Relaxed structures: Sn2Ge3Se2Te3

Films of Sn2Ge3Se2Te3 with (010) faces were cut to different thicknesses. Each has the bulk's composition, and bare surfaces. Indices refer to the conventional cell of the ordered crystal (Cm). The in-plane lattice was held at the bulk's, and all atoms relaxed.

The (010) surface of Sn2Ge3Se2Te3 (Cm), 4.2 Å film, relaxed in PBEsol (GPAW):
20
Lattice="21.13 -0.003 0 -0.054 6.0058 0 0 0 15.0858" pbc="T T F"
Te 14.526 5.843 6.386
Te 18.876 5.915 6.352
Te 10.366 5.948 6.517
Ge 14.694 2.934 6.744
Sn 6.183 2.974 6.727
Se 2.182 5.764 6.658
Sn 10.563 2.972 6.758
Ge 18.811 2.959 6.761
Ge 1.998 3.181 6.794
Se 6.162 5.908 6.762
Ge 12.59 0.176 8.292
Se 16.754 2.904 8.324
Ge 4.102 5.938 8.342
Sn -0.029 5.977 8.328
Ge 8.219 5.963 8.325
Se 12.774 2.759 8.428
Sn 16.721 5.975 8.359
Te 20.958 2.944 8.569
Te 3.988 2.841 8.7
Te 8.338 2.914 8.734

The (010) surface of Sn2Ge3Se2Te3 (Cm), 6.3 Å film, relaxed in PBEsol (GPAW):
30
Lattice="21.13 -0.003 0 -0.054 6.0058 0 0 0 17.1717" pbc="T T F"
Sn 6.257 3.382 6.351
Te 18.882 5.229 6.442
Sn 10.51 3.192 6.523
Te 14.511 5.833 6.53
Ge 2.237 3.323 6.618
Te 10.374 6.001 6.552
Se 2.123 5.666 6.709
Se 6.19 5.935 6.715
Ge 14.455 3.231 6.763
Ge 18.808 2.777 7.176
Ge 12.481 0.222 8.586
Te 0.243 2.767 8.586
Te 4.294 2.851 8.586
Te 8.291 2.931 8.586
Se 12.476 2.978 8.586
Se 16.351 2.995 8.586
Sn -0.032 5.728 8.586
Ge 4.277 5.816 8.586
Sn 16.734 5.835 8.586
Ge 8.202 5.931 8.586
Ge 18.808 2.777 9.995
Ge 14.455 3.231 10.408
Se 2.123 5.666 10.463
Se 6.19 5.935 10.456
Sn 10.51 3.192 10.649
Ge 2.237 3.323 10.553
Te 14.511 5.833 10.642
Te 10.374 6.001 10.62
Te 18.882 5.229 10.73
Sn 6.257 3.382 10.82

The (010) surface of Sn2Ge3Se2Te3 (Cm), 8.3 Å film, relaxed in PBEsol (GPAW):
40
Lattice="21.13 -0.003 0 -0.054 6.0058 0 0 0 19.2575" pbc="T T F"
Te 18.926 5.801 6.261
Te 14.467 5.777 6.359
Te 10.319 5.934 6.456
Sn 10.679 2.985 6.642
Sn 6.16 3.137 6.556
Se 2.235 5.721 6.581
Ge 1.959 3.231 6.715
Se 6.144 5.888 6.675
Ge 18.784 3.047 6.785
Ge 14.686 2.986 6.851
Ge 12.545 0.119 8.292
Ge 4.135 5.9 8.322
Sn -0.009 5.985 8.259
Ge 8.208 5.99 8.287
Sn 16.743 5.994 8.271
Se 12.72 2.752 8.533
Te 8.364 2.886 8.539
Se 16.759 2.906 8.459
Te 3.997 2.809 8.574
Te 20.96 2.943 8.577
Se 2.128 5.756 10.724
Te 14.535 5.81 10.684
Te 10.368 5.947 10.68
Te 18.902 5.888 10.719
Se 6.167 5.911 10.798
Ge 14.727 2.895 10.935
Sn 6.205 2.993 10.986
Sn 10.583 2.98 10.998
Ge 18.8 2.985 10.971
Ge 1.953 3.123 10.966
Ge 4.094 5.99 12.406
Ge 8.246 0.045 12.473
Ge 12.551 0.227 12.543
Se 16.736 2.884 12.583
Sn 0.087 5.99 12.616
Sn 16.752 0.132 12.702
Se 12.827 2.716 12.677
Te 20.911 2.93 12.802
Te 3.929 2.775 12.899
Te 8.388 2.8 12.996
